Orthorhombic Sc2HfRu3Si3 from first principles

This crystal was built from Sc2TiRu3Si3 (Amm2) by replacing Ti by Hf.

How was it computed?
Structure relaxed by r2SCAN in our DFT code. Relaxed separately: the hybrid HSE06 (our DFT code) and PBEsol (our DFT code).

Computing times, on virtual CPUs of a shared AMD EPYC server
Method | k-points | One run
r2SCAN (our DFT code) | 9×5×5 | 90 s on 1 CPU
PBEsol (our DFT code) | 9×5×5 | 65 s on 1 CPU
mBEEF (VASP) | 9×5×5 | not given
LAK (VASP) | 9×5×5 | not given
HSE06 (our DFT code) | 9×5×5 | 2.5 min on 4 CPUs
One run is the wall time to compute the 9-atom cell from scratch, at fixed geometry with those k-points, plus any analysis of its bands, orbitals and charges, which differs between methods.

The resistivity is only the part that phonons cause in a perfect, ordered crystal, by the Boltzmann equation with harmonic phonons and no thermal expansion. In tests, half of 74 compounds measured 1.1 to 2 times r2SCAN's value, or 1.2 to 2.1 times PBEsol's, in part from their defects. A quarter measured more, carbides often several times as much, and a few about a third less than was computed. Spin-orbit coupling is left out, and can matter with Hf: in tests with Ta, W, Re, Ir and Pt, leaving it out put the resistivity 4 to 36% low. The mean over directions is the inverse of the mean conductivity, and is near a polycrystal's value. HSE06 tends to make a metal's bands too wide and its moments too large, so a GGA is often nearer to measurement.

Where are the atoms?
The crystal is orthorhombic, Amm2 (No. 38), with a = 3.454 Å, b = 11.772 Å, c = 6.823 Å. Its sites are Si 2a (0, 0, 0.796), 4e (1/2, 0.1680, 0.295); Sc 4d (0, 0.2971, 0.499); Hf 2a (0, 0, 0.388); Ru 2b (1/2, 0, 0.045), 4e (1/2, 0.3769, 0.169).

What does the calculation predict?
Property | Method and value
Formation energy (eV/atom) | r2SCAN gives −0.988, HSE06 gives −1.093, PBEsol gives −0.966
Volume per atom (Å³) | r2SCAN gives 15.41, HSE06 gives 15.26, PBEsol gives 15.14
Resistivity from phonons at 300 K (mean over directions), in μΩ cm | r2SCAN gives 54.7, PBEsol gives 42.6
Bulk modulus (GPa) | PBEsol gives 185

It has no band gap in r2SCAN. It has none in HSE06 either.

What is known of its stability?
At 0 K, r2SCAN finds no imaginary vibration in a supercell of 144 atoms.